Relaxed structures: MnCl2

Sheets with different numbers of (0001) layers were taken from layered MnCl2, stacked as in the bulk. Each sheet stands free in vacuum, and its atoms and in-plane lattice relaxed.

A sheet of MnCl2 (R-3m), 1 layer, spin-polarized, not the ground state, relaxed in rev-vdW-DF2 (VASP):
3
Lattice="3.6532 0 0 -1.8266 3.1638 0 0 0 15.7816" pbc="T T F"
Cl 0 2.109 6.493
Mn 0 0 7.891
Cl 1.827 1.055 9.289

A sheet of MnCl2 (R-3m), 2 layers, spin-polarized, not the ground state, relaxed in rev-vdW-DF2 (VASP):
6
Lattice="3.6555 0 0 -1.8278 3.1658 0 0 0 21.5772" pbc="T T F"
Cl 0 2.111 6.467
Mn 0 0 7.865
Cl 1.828 1.055 9.26
Cl 0 0 12.317
Mn 1.828 1.055 13.713
Cl 0 2.111 15.11

A sheet of MnCl2 (R-3m), 3 layers, spin-polarized, not the ground state, relaxed in rev-vdW-DF2 (VASP):
9
Lattice="3.6564 0 0 -1.8282 3.1666 0 0 0 27.3727" pbc="T T F"
Cl 0 2.111 6.447
Mn 0 0 7.844
Cl 1.828 1.056 9.239
Cl 0 0 12.291
Mn 1.828 1.056 13.686
Cl 0 2.111 15.081
Cl 1.828 1.056 18.133
Mn 0 2.111 19.529
Cl 0 0 20.926
